Relaxed structures: CaNiZnP2

Films of CaNiZnP2 with (100) faces were cut to different thicknesses. Each has the bulk's composition, and bare surfaces. The in-plane lattice was held at the bulk's, and all atoms relaxed.

The (100) surface of CaNiZnP2 (I-4m2), 3.9 Å film, relaxed in PBEsol:
10
Lattice="10.3715 0 0 0 3.8596 0 0 0 14.9298" pbc="T T F"
P 8.987 1.93 4.933
Zn 7.746 0 5.103
Ni 7.639 1.93 6.707
Ca 10.079 0 6.975
P 7.035 0 7.434
P 1.849 1.93 7.495
Ca 4.893 1.93 7.955
Ni 2.454 0 8.223
Zn 2.561 1.93 9.826
P 3.801 0 9.997

The (100) surface of CaNiZnP2 (I-4m2), 3.9 Å film, relaxed in r2SCAN:
10
Lattice="11.0474 0 0 0 3.8465 0 0 0 14.9298" pbc="T T F"
P 9.526 1.923 5.058
Zn 8.285 0 5.224
Ni 8.13 1.923 6.818
Ca 10.768 0 6.969
P 1.956 1.923 7.415
P 7.48 0 7.515
Ca 5.245 1.923 7.96
Ni 2.607 0 8.111
Zn 2.762 1.923 9.706
P 4.002 0 9.872

The (100) surface of CaNiZnP2 (I-4m2), 5.8 Å film, relaxed in PBEsol:
15
Lattice="10.3715 0 0 0 3.8596 0 0 0 16.8596" pbc="T T F"
Zn 7.902 0 6.14
P 1.134 1.93 6.32
P 9.284 1.93 6.462
Ca 5.367 1.93 6.735
Ni 2.156 0 6.837
P 3.805 0 8.43
P 6.899 0 8.43
Ca 10.203 0 8.43
Zn 2.35 1.93 8.43
Ni 8.029 1.93 8.43
Ni 2.156 0 10.022
Ca 5.367 1.93 10.125
P 9.284 1.93 10.398
P 1.134 1.93 10.54
Zn 7.902 0 10.72

The (100) surface of CaNiZnP2 (I-4m2), 5.8 Å film, relaxed in r2SCAN:
15
Lattice="11.0474 0 0 0 3.8465 0 0 0 16.8596" pbc="T T F"
Zn 8.503 0 6.157
P 1.1 1.923 6.352
P 9.932 1.923 6.46
Ca 5.856 1.923 6.797
Ni 2.137 0 6.892
P 3.937 0 8.43
P 7.438 0 8.43
Ca 10.849 0 8.43
Zn 2.494 1.923 8.43
Ni 8.607 1.923 8.43
Ni 2.137 0 9.968
Ca 5.856 1.923 10.063
P 9.932 1.923 10.4
P 1.1 1.923 10.508
Zn 8.503 0 10.702

The (100) surface of CaNiZnP2 (I-4m2), 7.7 Å film, relaxed in PBEsol:
20
Lattice="10.3715 0 0 0 3.8596 0 0 0 18.7894" pbc="T T F"
Zn 8.035 0 6.187
P 1.035 1.93 6.33
Ca 5.476 1.93 6.629
P 9.201 1.93 6.696
Ni 2.037 0 6.77
P 3.856 0 8.074
P 6.757 0 8.282
Zn 2.457 1.93 8.301
Ca 10.268 0 8.67
Ni 7.922 1.93 8.671
Ni 2.736 0 10.118
Ca 5.082 1.93 10.12
Zn 7.642 0 10.488
P 1.571 1.93 10.507
P 9.042 1.93 10.716
Ni 7.223 1.93 12.02
P 4.015 0 12.094
Ca 0.29 0 12.161
P 6.221 0 12.459
Zn 2.85 1.93 12.602

The (100) surface of CaNiZnP2 (I-4m2), 7.7 Å film, relaxed in r2SCAN:
20
Lattice="11.0474 0 0 0 3.8465 0 0 0 18.7894" pbc="T T F"
Zn 8.644 0 6.38
P 0.967 1.923 6.414
Ca 5.946 1.923 6.726
Ni 1.994 0 6.791
P 9.844 1.923 6.765
P 4.019 0 7.869
Zn 2.678 1.923 8.207
P 7.294 0 8.353
Ca 10.929 0 8.756
Ni 8.446 1.923 8.8
Ni 2.923 0 9.989
Ca 5.406 1.923 10.033
P 1.77 1.923 10.437
Zn 8.202 0 10.583
P 9.543 1.923 10.92
P 4.32 0 12.024
Ni 7.518 1.923 11.999
Ca 0.422 0 12.063
P 6.49 0 12.375
Zn 3.12 1.923 12.409
